Crystal record: InGaAl2B2P6 (P1)

InGaAl2B2P6 was modelled from InAlBP3 (Cm; itself made from AlP by substitution) by replacing 50% of the In by Ga in an ordered pattern.

Method
Structure relaxed by r2SCAN in the program VASP. Also run on that structure: the hybrid HSE06 (VASP). Relaxed separately: PBEsol (VASP).

Computing times, on virtual CPUs of a shared Intel Xeon server
Method | k-points | One run
r2SCAN (VASP) | 5×5×4 | not given
PBEsol (VASP) | 5×5×4 | not given
SCAN (GPAW) | 5×5×4 | 9.4 min on 6 CPUs
TASK (VASP) | 5×5×4 | not given
HSE06 (VASP) | 3×3×2 | not given
One run is the wall time to compute the 12-atom cell from scratch, at fixed geometry with those k-points, plus any analysis of its bands, orbitals and charges, which differs between methods.

The formation energy's elemental references include orthorhombic P.

Structure
Triclinic, P1 (No. 1), with a = 6.402 Å, b = 6.411 Å, c = 6.449 Å, α = 100.5°, β = 100.4°, γ = 119.5°
B (0.328, 0.666, 0.006), (0.832, 0.158, 0.501)
Al (0.993, 0.003, 0.998), (0.497, 0.506, 0.502)
P (0.572, 0.202, 0.594), (0.087, 0.724, 0.114), (0.187, 0.519, 0.651), (0.687, 0.001, 0.152), (0.876, 0.906, 0.611), (0.350, 0.409, 0.118)
Ga (0.175, 0.829, 0.499)
In (0.664, 0.327, 0.004)

Stability
At 0 K, PBEsol finds no imaginary vibration at the zone centre. Its r2SCAN energy of mixing from InAlBP3 and GaAlBP3 in the Cm structure is +8 meV/atom.

Properties
Property | Method and value
Band gap (eV) | r2SCAN gives 1.02, HSE06 gives 1.46, PBEsol gives 0.61
Formation energy (eV/atom) | r2SCAN gives −0.372, PBEsol gives −0.267
Volume per atom (Å³) | r2SCAN gives 17.90, PBEsol gives 17.71
Bulk modulus (GPa) | r2SCAN gives 100, PBEsol gives 98

In r2SCAN the gap is indirect; the valence edge is mainly P p. The hybrid DD-r2SCANH in the program VASP has no result, as it needs a permittivity, and no sound one was reached.